Relaxed structures: In7AlAs3Sb5

In In7AlAs3Sb5, every As atom was replaced by N or P. Each began in the structure of In7AlAs3Sb5, and the atoms and the lattice relaxed within its symmetry.

In7AlP3Sb5 (P3m1), held on the lattice of In7AlAs3Sb5, relaxed in PBEsol (VASP):
{"group": "P3m1", "cell": {"a": 4.452, "c": 29.317}, "sites": [["Al", "1c", "2/3", "1/3", 0.2519], ["In", "1b", "1/3", "2/3", 0.1432], ["In", "1b", "1/3", "2/3", 0.3585], ["In", "1b", "1/3", "2/3", 0.6063], ["In", "1b", "1/3", "2/3", 0.875], ["In", "1c", "2/3", "1/3", 0.0091], ["In", "1c", "2/3", "1/3", 0.493], ["In", "1c", "2/3", "1/3", 0.7409], ["P", "1b", "1/3", "2/3", 0.2311], ["P", "1c", "2/3", "1/3", 0.3336], ["P", "1c", "2/3", "1/3", 0.5812], ["Sb", "1b", "1/3", "2/3", 0.4562], ["Sb", "1b", "1/3", "2/3", 0.7043], ["Sb", "1b", "1/3", "2/3", 0.972], ["Sb", "1c", "2/3", "1/3", 0.1058], ["Sb", "1c", "2/3", "1/3", 0.8381]]}
